Relaxed structures: GeSiO4

One point defect at a time was put into GeSiO4: O vacancy (next to 1 Ge and 2 Si); Ge vacancy; O interstitial. The perfect cell has 24 atoms. Its lattice was held, and the atoms relaxed.

A neutral O vacancy (next to 1 Ge and 2 Si) in GeSiO4 (P-421m), 24-atom cell, relaxed in PBEsol (VASP):
23
Lattice="-4.3051 4.3051 0 -4.3051 -4.3051 0 4.3051 0 5.5806" pbc="T T T"
O -5.688 -0.903 0.591
O -1.26 -0.855 0.588
O -7.361 0.769 0.591
O -3.008 0.893 0.588
Si -4.328 -2.176 0.706
Si -4.39 2.068 0.711
O -3.445 -1.293 1.968
Ge -2.084 0.068 2.04
O -5.167 1.29 2.045
O -0.788 1.365 2.047
O -3.539 2.919 2.015
Ge -6.513 -0.056 2.067
Ge -0.024 -2.177 3.533
O 1.308 0.785 3.538
O -1.368 3.461 3.538
O -1.362 -0.829 3.558
O -2.982 0.791 3.558
Ge 0.285 2.438 3.708
O -0.871 -3.024 4.937
Si 2.135 -0.017 4.864
Si -2.038 0.114 4.888
O 0.834 -1.319 4.959
O -0.86 1.293 4.982

A neutral Ge vacancy in GeSiO4 (P-421m), 24-atom cell, spin-polarized, relaxed in PBEsol (VASP):
23
Lattice="-4.3051 4.3051 0 -4.3051 -4.3051 0 4.3051 0 5.5806" pbc="T T T"
O -3.012 -3.446 0.637
O -5.598 -0.859 0.637
O -1.289 -0.864 0.613
O -3.016 0.864 0.613
Si -4.305 2.153 0.602
Si -4.305 -2.153 0.727
O -3.459 -1.306 1.934
O -0.846 1.306 1.934
O -5.118 1.339 2.02
O -3.492 2.966 2.02
Ge -6.458 0 2.09
Ge -2.153 0 2.099
Ge 0 -2.153 3.5
O -1.334 -0.819 3.56
O -2.971 0.819 3.56
O 1.363 0.789 3.575
O -1.363 3.516 3.575
O -0.85 -3.002 4.948
O 0.85 -1.303 4.948
Si -2.153 0 4.89
Si 2.153 0 4.909
O -3.402 -1.25 5.033
O -0.903 1.25 5.033

A neutral O interstitial in GeSiO4 (P-421m), 24-atom cell, relaxed in PBEsol (VASP):
25
Lattice="-4.3051 4.3051 0 -4.3051 -4.3051 0 4.3051 0 5.5806" pbc="T T T"
O -3.025 0.839 0.541
Si -4.385 -2.161 0.647
O -1.295 -0.834 0.585
O -3.064 -3.469 0.683
O -5.68 -0.896 0.658
Si -4.314 2.17 0.655
O -5.018 1.163 1.943
O -3.618 -1.333 1.962
Ge -2.237 -0.02 1.954
O -0.883 1.297 2.014
O -3.501 2.923 2.027
Ge -6.461 -0.031 2.081
O -1.584 -1.353 3.074
Ge 0.056 -2.304 3.461
O -2.956 0.716 3.528
O 1.312 0.787 3.53
Ge -0.026 2.121 3.489
O -1.35 3.469 3.536
O -0.963 -0.391 3.955
O -0.869 -3.023 4.903
O 0.912 -1.423 4.931
O -3.44 -1.293 4.918
Si 2.128 -0.054 4.862
Si -2.211 0.056 5
O -0.916 1.417 4.995
